ErCo6Ga6 (Immm)

The starting structure is Materials Project mp-1212871.

Method
VASP relaxed the atoms and the lattice in PBE, with PBE PAW potentials (Co, Ga_d, Er_3), a 520 eV cutoff, Gaussian smearing of 0.1 eV and 6×6×6 k-points along the computed cell's own vectors. The spins are collinear and spin–orbit coupling is left out, so no moment has an orbital part. An atom's moment is the part within a sphere round it, so the atoms' moments needn't add up to the cell's. In a test, such moments on V to Ni lay typically 0.2 to 0.4 μB from measured ordered moments. In a test, a search of spin orders like the one below ended with antiparallel spins for three in four known antiferromagnets, and with parallel ones for seven in eight ferromagnets.

Computing times, on virtual CPUs of a shared Intel Xeon server
Method | k-points | Work | Runs | Total CPU time
PBE (VASP) | 6×6×6 | 1 cell of 13 atoms, relaxed | 6 | 7.7 h
A total includes any relaxation, mostly from another method's geometry, and further runs for band edges, spin states, other properties or references, whose cells and meshes can differ.

The 4f electrons of Er are frozen in the core, as in Er³⁺, so no computed moment includes theirs. By Hund's rules the free ion has 9 μB, from spin and orbit together, and a crystal's field can lower that. The PBE formation energy is against the pure elements, each relaxed by the same method, and has no fitted corrections. In a test on known compounds, such values lay typically 0.05 eV per atom from measured enthalpies, and over 0.18 in one case of ten. It doesn't show whether the crystal is stable against other compounds.

Structure
The crystal is orthorhombic, Immm (No. 71), with a = 5.041 Å, b = 8.160 Å, c = 8.615 Å. These and the sites are of the conventional cell, and the computed one has 13 atoms.

Element | Site | Position | Spin moment in PBE, without the 4f electrons of Er (μB)
Co | 4h | 1/2, 0.2399, 0 | 0.69
Co | 8k | 1/4, 1/4, 1/4 | 0.45
Ga | 4i | 0, 0, 0.3438 | −0.02
Ga | 4j | 1/2, 0, 0.1834 | −0.02
Ga | 4g | 0, 0.3406, 0 | −0.03
Er | 2a | 0, 0, 0 | −0.07

Results
Net spin moment of the 13-atom cell, without the 4f electrons of Er: PBE gives 2.90 μB
Formation energy: PBE gives −0.328 eV/atom
Volume: PBE gives 13.63 Å³ per atom

In PBE the state given has parallel spins, and no gap or one of under 0.1 eV. Its spins started with sizes of 2.5 μB on Co. The crystal was first relaxed from a start with parallel spins, and two other patterns of signs were then tried at that geometry. The first state is the one given. The nearest other had antiparallel spins that cancel, and lay within 1 meV per atom of Co of it, above or below. So small a difference leaves the true order open. The relaxation kept the symmetry of the atoms and their starting spins. Any distortions of under 0.02 Å were then averaged out.